Relaxed structures: Ni2PCl

Biaxial strain was applied to Ni2PCl in the (001) plane. Positive strain is tensile. The atoms and the rest of the lattice relaxed, so that the only stress is the imposed one.

Ni2PCl (P-4m2), +1% biaxial strain in the (001) plane, relaxed in PBE (VASP):
{"group": "P-4m2", "cell": {"a": 3.14, "c": 6.544}, "sites": [["Cl", "1c", 0.5, 0.5, 0.5], ["Ni", "2g", 0, 0.5, 0.7719], ["P", "1b", 0.5, 0.5, 0]]}

Ni2PCl (P-4m2), +2% biaxial strain in the (001) plane, relaxed in PBE (VASP):
{"group": "P-4m2", "cell": {"a": 3.171, "c": 6.499}, "sites": [["Cl", "1c", 0.5, 0.5, 0.5], ["Ni", "2g", 0, 0.5, 0.7719], ["P", "1b", 0.5, 0.5, 0]]}

Ni2PCl (P-4m2), +3% biaxial strain in the (001) plane, relaxed in PBE (VASP):
{"group": "P-4m2", "cell": {"a": 3.202, "c": 6.455}, "sites": [["Cl", "1c", 0.5, 0.5, 0.5], ["Ni", "2g", 0, 0.5, 0.7719], ["P", "1b", 0.5, 0.5, 0]]}

Ni2PCl (P-4m2), +3% biaxial strain in the (001) plane, other dimensions held, relaxed in PBE (VASP):
{"group": "P-4m2", "cell": {"a": 3.202, "c": 6.589}, "sites": [["Cl", "1c", 0.5, 0.5, 0.5], ["Ni", "2g", 0, 0.5, 0.7744], ["P", "1b", 0.5, 0.5, 0]]}
